Relaxed structures: In2Ga2N3As

Biaxial strain was applied to In2Ga2N3As in the (010) plane. Positive strain is tensile. Indices refer to the conventional cell of the ordered crystal (Pmm2). The atoms and the rest of the lattice relaxed, so that the only stress is the imposed one.

In2Ga2N3As (Pmm2), relaxed in LDA (CP2K):
{"group": "Pmm2", "cell": {"a": 3.431, "b": 3.579, "c": 10.14}, "sites": [["As", "1b", 0, 0.5, 0.1102], ["Ga", "1a", 0, 0, 0.5159], ["Ga", "1a", 0, 0, 0.9587], ["In", "1d", 0.5, 0.5, 0.2972], ["In", "1d", 0.5, 0.5, 0.7357], ["N", "1b", 0, 0.5, 0.6081], ["N", "1c", 0.5, 0, 0.4166], ["N", "1c", 0.5, 0, 0.8575]]}

In2Ga2N3As (Pmm2), +1.2% biaxial strain in the (010) plane, relaxed in r2SCAN (our DFT code):
{"group": "Pmm2", "cell": {"a": 3.521, "b": 3.578, "c": 10.236}, "sites": [["As", "1b", 0, 0.5, 0.1114], ["Ga", "1a", 0, 0, 0.5151], ["Ga", "1a", 0, 0, 0.959], ["In", "1d", 0.5, 0.5, 0.2951], ["In", "1d", 0.5, 0.5, 0.7345], ["N", "1b", 0, 0.5, 0.6093], ["N", "1c", 0.5, 0, 0.4176], ["N", "1c", 0.5, 0, 0.858]]}

In2Ga2N3As (Pmm2), +1.2% biaxial strain in the (010) plane, relaxed in PBEsol (our DFT code):
{"group": "Pmm2", "cell": {"a": 3.488, "b": 3.568, "c": 10.307}, "sites": [["As", "1b", 0, 0.5, 0.1111], ["Ga", "1a", 0, 0, 0.5156], ["Ga", "1a", 0, 0, 0.9576], ["In", "1d", 0.5, 0.5, 0.2964], ["In", "1d", 0.5, 0.5, 0.7348], ["N", "1b", 0, 0.5, 0.6094], ["N", "1c", 0.5, 0, 0.4173], ["N", "1c", 0.5, 0, 0.8578]]}

In2Ga2N3As (Pmm2), +1.2% biaxial strain in the (010) plane, relaxed in HSE06 (our DFT code):
{"group": "Pmm2", "cell": {"a": 3.512, "b": 3.569, "c": 10.258}, "sites": [["As", "1b", 0, 0.5, 0.1119], ["Ga", "1a", 0, 0, 0.5152], ["Ga", "1a", 0, 0, 0.9583], ["In", "1d", 0.5, 0.5, 0.2955], ["In", "1d", 0.5, 0.5, 0.7345], ["N", "1b", 0, 0.5, 0.6101], ["N", "1c", 0.5, 0, 0.4171], ["N", "1c", 0.5, 0, 0.8573]]}

In2Ga2N3As (Pmm2), +1.2% biaxial strain in the (010) plane, relaxed in HSE03 (our DFT code):
{"group": "Pmm2", "cell": {"a": 3.509, "b": 3.574, "c": 10.286}, "sites": [["As", "1b", 0, 0.5, 0.1117], ["Ga", "1a", 0, 0, 0.5154], ["Ga", "1a", 0, 0, 0.958], ["In", "1d", 0.5, 0.5, 0.2959], ["In", "1d", 0.5, 0.5, 0.7346], ["N", "1b", 0, 0.5, 0.6101], ["N", "1c", 0.5, 0, 0.4171], ["N", "1c", 0.5, 0, 0.8573]]}

In2Ga2N3As (Pmm2), +1.2% biaxial strain in the (010) plane, relaxed in LDA (CP2K):
{"group": "Pmm2", "cell": {"a": 3.472, "b": 3.548, "c": 10.261}, "sites": [["As", "1b", 0, 0.5, 0.1111], ["Ga", "1a", 0, 0, 0.5154], ["Ga", "1a", 0, 0, 0.9583], ["In", "1d", 0.5, 0.5, 0.2956], ["In", "1d", 0.5, 0.5, 0.7349], ["N", "1b", 0, 0.5, 0.6094], ["N", "1c", 0.5, 0, 0.417], ["N", "1c", 0.5, 0, 0.8582]]}

In2Ga2N3As (Pmm2), +2.4% biaxial strain in the (010) plane, relaxed in r2SCAN (our DFT code):
{"group": "Pmm2", "cell": {"a": 3.551, "b": 3.563, "c": 10.358}, "sites": [["As", "1c", 0.5, 0, 0.8878], ["Ga", "1a", 0, 0, 0.0411], ["Ga", "1a", 0, 0, 0.4852], ["In", "1d", 0.5, 0.5, 0.2661], ["In", "1d", 0.5, 0.5, 0.7063], ["N", "1b", 0, 0.5, 0.1414], ["N", "1b", 0, 0.5, 0.5823], ["N", "1c", 0.5, 0, 0.3897]]}

In2Ga2N3As (Pmm2), +2.4% biaxial strain in the (010) plane, relaxed in PBEsol (our DFT code):
{"group": "Pmm2", "cell": {"a": 3.53, "b": 3.537, "c": 10.429}, "sites": [["As", "1b", 0, 0.5, 0.1121], ["Ga", "1a", 0, 0, 0.5152], ["Ga", "1a", 0, 0, 0.9571], ["In", "1d", 0.5, 0.5, 0.2951], ["In", "1d", 0.5, 0.5, 0.734], ["N", "1b", 0, 0.5, 0.6104], ["N", "1c", 0.5, 0, 0.4177], ["N", "1c", 0.5, 0, 0.8584]]}

In2Ga2N3As (Pmm2), +2.4% biaxial strain in the (010) plane, relaxed in HSE06 (our DFT code):
{"group": "Pmm2", "cell": {"a": 3.543, "b": 3.554, "c": 10.38}, "sites": [["As", "1c", 0.5, 0, 0.8873], ["Ga", "1a", 0, 0, 0.0418], ["Ga", "1a", 0, 0, 0.4851], ["In", "1d", 0.5, 0.5, 0.2661], ["In", "1d", 0.5, 0.5, 0.7059], ["N", "1b", 0, 0.5, 0.1421], ["N", "1b", 0, 0.5, 0.5828], ["N", "1c", 0.5, 0, 0.3889]]}

In2Ga2N3As (Pmm2), +2.4% biaxial strain in the (010) plane, relaxed in HSE03 (our DFT code):
{"group": "Pmm2", "cell": {"a": 3.546, "b": 3.551, "c": 10.408}, "sites": [["As", "1c", 0.5, 0, 0.8875], ["Ga", "1a", 0, 0, 0.0421], ["Ga", "1a", 0, 0, 0.485], ["In", "1d", 0.5, 0.5, 0.266], ["In", "1d", 0.5, 0.5, 0.7055], ["N", "1b", 0, 0.5, 0.1422], ["N", "1b", 0, 0.5, 0.5828], ["N", "1c", 0.5, 0, 0.3889]]}

In2Ga2N3As (Pmm2), +2.4% biaxial strain in the (010) plane, relaxed in LDA (CP2K):
{"group": "Pmm2", "cell": {"a": 3.513, "b": 3.516, "c": 10.383}, "sites": [["As", "1b", 0, 0.5, 0.1121], ["Ga", "1a", 0, 0, 0.515], ["Ga", "1a", 0, 0, 0.9577], ["In", "1d", 0.5, 0.5, 0.2943], ["In", "1d", 0.5, 0.5, 0.7341], ["N", "1b", 0, 0.5, 0.6105], ["N", "1c", 0.5, 0, 0.4174], ["N", "1c", 0.5, 0, 0.8588]]}

In2Ga2N3As (Pmm2), +3.6% biaxial strain in the (010) plane, relaxed in r2SCAN (our DFT code):
{"group": "Pmm2", "cell": {"a": 3.518, "b": 3.605, "c": 10.479}, "sites": [["As", "1c", 0.5, 0, 0.8865], ["Ga", "1a", 0, 0, 0.0419], ["Ga", "1a", 0, 0, 0.4855], ["In", "1d", 0.5, 0.5, 0.267], ["In", "1d", 0.5, 0.5, 0.7072], ["N", "1b", 0, 0.5, 0.1411], ["N", "1b", 0, 0.5, 0.582], ["N", "1c", 0.5, 0, 0.3888]]}

In2Ga2N3As (Pmm2), +3.6% biaxial strain in the (010) plane, relaxed in PBEsol (our DFT code):
{"group": "Pmm2", "cell": {"a": 3.484, "b": 3.571, "c": 10.551}, "sites": [["As", "1c", 0.5, 0, 0.8853], ["Ga", "1a", 0, 0, 0.0449], ["Ga", "1a", 0, 0, 0.4853], ["In", "1d", 0.5, 0.5, 0.2675], ["In", "1d", 0.5, 0.5, 0.7057], ["N", "1b", 0, 0.5, 0.1412], ["N", "1b", 0, 0.5, 0.5814], ["N", "1c", 0.5, 0, 0.3885]]}

In2Ga2N3As (Pmm2), +3.6% biaxial strain in the (010) plane, relaxed in HSE06 (our DFT code):
{"group": "Pmm2", "cell": {"a": 3.518, "b": 3.595, "c": 10.502}, "sites": [["As", "1c", 0.5, 0, 0.8865], ["Ga", "1a", 0, 0, 0.042], ["Ga", "1a", 0, 0, 0.4853], ["In", "1d", 0.5, 0.5, 0.2666], ["In", "1d", 0.5, 0.5, 0.7069], ["N", "1b", 0, 0.5, 0.1418], ["N", "1b", 0, 0.5, 0.5828], ["N", "1c", 0.5, 0, 0.388]]}

In2Ga2N3As (Pmm2), +3.6% biaxial strain in the (010) plane, relaxed in HSE03 (our DFT code):
{"group": "Pmm2", "cell": {"a": 3.519, "b": 3.593, "c": 10.53}, "sites": [["As", "1c", 0.5, 0, 0.8866], ["Ga", "1a", 0, 0, 0.0424], ["Ga", "1a", 0, 0, 0.4852], ["In", "1d", 0.5, 0.5, 0.2667], ["In", "1d", 0.5, 0.5, 0.7065], ["N", "1b", 0, 0.5, 0.1418], ["N", "1b", 0, 0.5, 0.5827], ["N", "1c", 0.5, 0, 0.3881]]}

In2Ga2N3As (Pmm2), +3.6% biaxial strain in the (010) plane, relaxed in LDA (CP2K):
{"group": "Pmm2", "cell": {"a": 3.466, "b": 3.554, "c": 10.505}, "sites": [["As", "1c", 0.5, 0, 0.8854], ["Ga", "1a", 0, 0, 0.0445], ["Ga", "1a", 0, 0, 0.4854], ["In", "1d", 0.5, 0.5, 0.2673], ["In", "1d", 0.5, 0.5, 0.7064], ["N", "1b", 0, 0.5, 0.1409], ["N", "1b", 0, 0.5, 0.5816], ["N", "1c", 0.5, 0, 0.3885]]}

In2Ga2N3As (Pmm2), +3.6% biaxial strain in the (010) plane, other dimensions held, relaxed in r2SCAN (our DFT code):
{"group": "Pmm2", "cell": {"a": 3.605, "b": 3.609, "c": 10.479}, "sites": [["As", "1b", 0, 0.5, 0.1119], ["Ga", "1a", 0, 0, 0.5151], ["Ga", "1a", 0, 0, 0.9589], ["In", "1d", 0.5, 0.5, 0.2944], ["In", "1d", 0.5, 0.5, 0.734], ["N", "1b", 0, 0.5, 0.6105], ["N", "1c", 0.5, 0, 0.4174], ["N", "1c", 0.5, 0, 0.8578]]}

In2Ga2N3As (Pmm2), +3.6% biaxial strain in the (010) plane, other dimensions held, relaxed in PBEsol (our DFT code):
{"group": "Pmm2", "cell": {"a": 3.571, "b": 3.6, "c": 10.551}, "sites": [["As", "1b", 0, 0.5, 0.1115], ["Ga", "1a", 0, 0, 0.5156], ["Ga", "1a", 0, 0, 0.9571], ["In", "1d", 0.5, 0.5, 0.2961], ["In", "1d", 0.5, 0.5, 0.7341], ["N", "1b", 0, 0.5, 0.6107], ["N", "1c", 0.5, 0, 0.4174], ["N", "1c", 0.5, 0, 0.8575]]}

In2Ga2N3As (Pmm2), +3.6% biaxial strain in the (010) plane, other dimensions held, relaxed in HSE06 (our DFT code):
{"group": "Pmm2", "cell": {"a": 3.595, "b": 3.6, "c": 10.502}, "sites": [["As", "1b", 0, 0.5, 0.1124], ["Ga", "1a", 0, 0, 0.5153], ["Ga", "1a", 0, 0, 0.9582], ["In", "1d", 0.5, 0.5, 0.2948], ["In", "1d", 0.5, 0.5, 0.734], ["N", "1b", 0, 0.5, 0.6113], ["N", "1c", 0.5, 0, 0.4168], ["N", "1c", 0.5, 0, 0.8571]]}

In2Ga2N3As (Pmm2), +3.6% biaxial strain in the (010) plane, other dimensions held, relaxed in HSE03 (our DFT code):
{"group": "Pmm2", "cell": {"a": 3.593, "b": 3.604, "c": 10.53}, "sites": [["As", "1b", 0, 0.5, 0.1122], ["Ga", "1a", 0, 0, 0.5154], ["Ga", "1a", 0, 0, 0.9579], ["In", "1d", 0.5, 0.5, 0.2952], ["In", "1d", 0.5, 0.5, 0.734], ["N", "1b", 0, 0.5, 0.6113], ["N", "1c", 0.5, 0, 0.4169], ["N", "1c", 0.5, 0, 0.8571]]}

In2Ga2N3As (Pmm2), +3.6% biaxial strain in the (010) plane, other dimensions held, relaxed in LDA (CP2K):
{"group": "Pmm2", "cell": {"a": 3.554, "b": 3.579, "c": 10.505}, "sites": [["As", "1b", 0, 0.5, 0.1116], ["Ga", "1a", 0, 0, 0.5154], ["Ga", "1a", 0, 0, 0.9576], ["In", "1d", 0.5, 0.5, 0.2953], ["In", "1d", 0.5, 0.5, 0.7342], ["N", "1b", 0, 0.5, 0.6107], ["N", "1c", 0.5, 0, 0.4172], ["N", "1c", 0.5, 0, 0.8579]]}
